Monoclinic Cs3RbSe6 from first principles

This crystal was built from Rb2Se3 (Cmc21) by replacing 75% of the Rb by Cs in an ordered pattern.

PBEsol: plane-wave DFT (VASP), gave the structure
HSE06@PBE: hybrid DFT (GPAW), at the PBEsol geometry
MACE-MPA-0: machine-learned potential, relaxed for itself

Computing times, on virtual CPUs of a shared server
Method | k-points | One run
PBEsol (VASP) | 4×4×3 | not given
rSCAN (GPAW) | 4×4×3 | 6.6 min on 8 CPUs
HSE06@PBE (GPAW) | 2×2×2 | 84 s on 2 CPUs
MACE-MPA-0 | n/a | under 1 s on 1 CPU
One run is the wall time to compute the 10-atom cell from scratch, at fixed geometry with those k-points, plus any analysis of its bands, orbitals and charges, which differs between methods.

In PBEsol, the valence edge lies off the points of symmetry and was only roughly located, which at times puts the hole mass 10% or more off.

The crystal is monoclinic (Cm). Its primitive cell in extended XYZ format, in Å:
10
Lattice="3.8204 -5.7801 0.0214 3.8204 5.7801 -0.0214 0 -0.0309 7.9607" pbc="T T T"
Se 1.913 1.914 6.509
Se 5.746 -1.928 2.642
Se 5.728 1.914 6.509
Se 1.895 -1.928 2.642
Se 3.82 3.329 4.001
Se 3.82 -3.355 7.895
Rb 3.82 -1.053 5.373
Cs 3.82 0.957 1.412
Cs 3.82 4.695 7.594
Cs 3.82 -4.73 3.615

Property | Method and value
Band gap (eV) | PBEsol gives 0.63, HSE06@PBE gives 1.40
Formation energy (eV/atom) | PBEsol gives −0.823, MACE-MPA-0 gives −0.841
Volume per atom (Å³) | PBEsol gives 35.16, MACE-MPA-0 gives 40.38
Bulk modulus (GPa) | MACE-MPA-0 gives 11
Harmonic-mean electron mass (m_e) | PBEsol gives 0.469
Harmonic-mean hole mass (m_e) | PBEsol gives 1.49

In PBEsol the gap is indirect; the valence edge is mainly Se p; the conduction edge is mainly Se p. Local-orbital PBE in the program CP2K disagrees on the harmonic-mean hole mass, giving 2.37 m_e. PBE in the program GPAW disagrees on the harmonic-mean hole mass, giving 2.29 m_e.

At 0 K, MACE-MPA-0 finds no imaginary vibration in a supercell of 80 atoms. Its PBEsol energy of mixing from Rb2Se3 and Cs2Se3 in the Cmc21 structure is +5 meV/atom.